Tetragonal Co2PtTiSi2 from first principles

Co2PtTiSi2 was built from Co2PtNiSi2 (C222; itself made from Pt2Si by substitution) by replacing Ni by Ti.

Structure relaxed by r2SCAN in the program VASP. Relaxed separately: PBEsol (VASP), the machine-learned potential PET-OMat-S and OFR2 (VASP).

Computing times, on virtual CPUs of a shared Intel Xeon server
Method | k-points | One run
r2SCAN (VASP) | 9×9×7 | not given
r2SCAN (GPAW) | 9×9×7 | 96 s on 6 CPUs
PBEsol (VASP) | 9×9×7 | not given
OFR2 (VASP) | 9×9×7 | not given
rSCAN (VASP) | 9×9×7 | not given
PET-OMat-S | n/a | under 1 s on 1 CPU
One run is the wall time to compute the 6-atom cell from scratch, at fixed geometry with those k-points, plus any analysis of its bands, orbitals and charges, which differs between methods.

A machine-learned potential finds that this structure, once disturbed, distorts and gains at least 187 meV per atom. The properties listed below are for a state with no moment on Co. OFR2 is an orbital-free form of r2SCAN, made for metals, which takes the density's Laplacian in place of the kinetic energy density. The density of states is a broadened average over interpolated bands, and can be 20% or more from the value at the Fermi level itself.

{"space_group": "P-4m2 (No. 115)", "abc_angstrom": [3.909, 3.909, 5.6], "angles": [90, 90, 90], "sites": [["Si", "2g", 0.5, 0, 0.2702], ["Co", "1b", 0.5, 0.5, 0], ["Co", "1d", 0, 0, 0.5], ["Ti", "1a", 0, 0, 0], ["Pt", "1c", 0.5, 0.5, 0.5]]}

Property | r2SCAN | PBEsol | PET-OMat-S | OFR2
Formation energy (eV/atom) | −0.225 | −0.311 | −0.299 | −0.267
Volume per atom (Å³) | 14.26 | 14.08 | 14.59 | 14.12
Density of states at E_F (states/eV per atom) | 0.96 | 1.11 | n/a | 1.02
Highest phonon at Γ (cm⁻¹) | n/a | 410 | 397 | n/a

It has no band gap in r2SCAN, and the states at the Fermi level are mainly Co d and Ti d.

At 0 K, PBEsol finds it unstable, with imaginary vibration at the zone centre (down to 69i cm⁻¹).